Crystal record: ReCo2Si7 (Cmcm)

The starting structure is that of Re3Ge7 (Cmcm), with the Re on one of its sites replaced by Co, and Ge replaced by Si.

VASP relaxed the atoms and the lattice in PBE, with PBE PAW potentials (Si, Co, Re), a 520 eV cutoff, Gaussian smearing of 0.1 eV and 9×9×2 k-points along the computed cell's own vectors. The spins are collinear and spin–orbit coupling is left out, so no moment has an orbital part. An atom's moment is the part within a sphere round it, so the atoms' moments needn't add up to the cell's.

Computing times, on virtual CPUs of a shared Intel Xeon server
Method | k-points | Work | Runs | Total CPU time
PBE (VASP) | 9×9×2 | 1 cell of 20 atoms, relaxed | 6 | 6.8 h
A total includes any relaxation, mostly from another method's geometry, and further runs for band edges, spin states, other properties or references, whose cells and meshes can differ.

The PBE formation energy is against the pure elements, each relaxed by the same method, and has no fitted corrections. In a test on known compounds, such values lay typically 0.05 eV per atom from measured enthalpies, and over 0.18 in one case of ten. It doesn't show whether the crystal is stable against other compounds.

The crystal is orthorhombic (Cmcm). Its 20-atom cell in fractional coordinates:
a, b, c = 4.489, 4.489, 19.895 Å; α, β, γ = 90°, 90°, 137.59°
Si 0.7778 0.2222 0.25
Si 0.2222 0.7778 0.75
Si 0.6422 0.3578 0.0282
Si 0.3578 0.6422 0.9718
Si 0.3578 0.6422 0.5282
Si 0.6422 0.3578 0.4718
Si 0.9235 0.0765 0.8445
Si 0.0765 0.9235 0.1555
Si 0.0765 0.9235 0.3445
Si 0.9235 0.0765 0.6555
Si 0.6503 0.3497 0.8686
Si 0.3497 0.6503 0.1314
Si 0.3497 0.6503 0.3686
Si 0.6503 0.3497 0.6314
Co 0.9285 0.0715 0.0569
Co 0.0715 0.9285 0.9431
Co 0.0715 0.9285 0.5569
Co 0.9285 0.0715 0.4431
Re 0.4939 0.5061 0.25
Re 0.5061 0.4939 0.75

Spin moments in μB, in the same order of atoms:
PBE: 0.00 0.00 0.00 0.00 0.00 0.00 0.00 0.00 0.00 0.00 0.00 0.00 0.00 0.00 0.00 0.00 0.00 0.00 0.00 0.00

Property | Method and value
Net spin moment of the 20-atom cell | PBE gives 0.00 μB
Formation energy | PBE gives −0.268 eV/atom
Volume | PBE gives 13.52 Å³ per atom

In PBE the state given has no atom with a moment of 0.1 μB or more, and no gap or one of under 0.1 eV. Its spins started with sizes of 2.5 μB on Co. The crystal was first relaxed from a start with parallel spins, and two other patterns of signs were then tried at that geometry. Both ended with much the same moments as the first. An order that wasn't tried may lie lower. The relaxation kept the symmetry of the atoms and their starting spins. Any distortions of under 0.02 Å were then averaged out.